Relaxed structures: MoIrCo6

In MoIrCo6, every Ir atom was replaced by Rh or Pt. Each began in the structure of MoIrCo6, and the atoms and the lattice relaxed within its symmetry.

MoIrCo6 (P4/mmm), spin-polarized, relaxed in r2SCAN (VASP) (doubtful):
{"group": "P4/mmm", "cell": {"a": 3.573, "c": 7.391}, "sites": [["Co", "1c", 0.5, 0.5, 0], ["Co", "1d", 0.5, 0.5, 0.5], ["Co", "4i", 0, 0.5, 0.2527], ["Ir", "1b", 0, 0, 0.5], ["Mo", "1a", 0, 0, 0]]}

MoIrCo6 (P4/mmm), spin-polarized, relaxed in OFR2 (VASP):
{"group": "P4/mmm", "cell": {"a": 3.553, "c": 7.114}, "sites": [["Co", "1c", 0.5, 0.5, 0], ["Co", "1d", 0.5, 0.5, 0.5], ["Co", "4i", 0, 0.5, 0.2488], ["Ir", "1b", 0, 0, 0.5], ["Mo", "1a", 0, 0, 0]]}

MoRhCo6 (P4/mmm), spin-polarized, relaxed in OFR2 (VASP):
{"group": "P4/mmm", "cell": {"a": 3.546, "c": 7.143}, "sites": [["Co", "1c", 0.5, 0.5, 0], ["Co", "1d", 0.5, 0.5, 0.5], ["Co", "4i", 0, 0.5, 0.2496], ["Mo", "1a", 0, 0, 0], ["Rh", "1b", 0, 0, 0.5]]}

MoPtCo6 (P4/mmm), spin-polarized, relaxed in OFR2 (VASP):
{"group": "P4/mmm", "cell": {"a": 3.58, "c": 7.131}, "sites": [["Co", "1c", 0.5, 0.5, 0], ["Co", "1d", 0.5, 0.5, 0.5], ["Co", "4i", 0, 0.5, 0.2472], ["Mo", "1a", 0, 0, 0], ["Pt", "1b", 0, 0, 0.5]]}
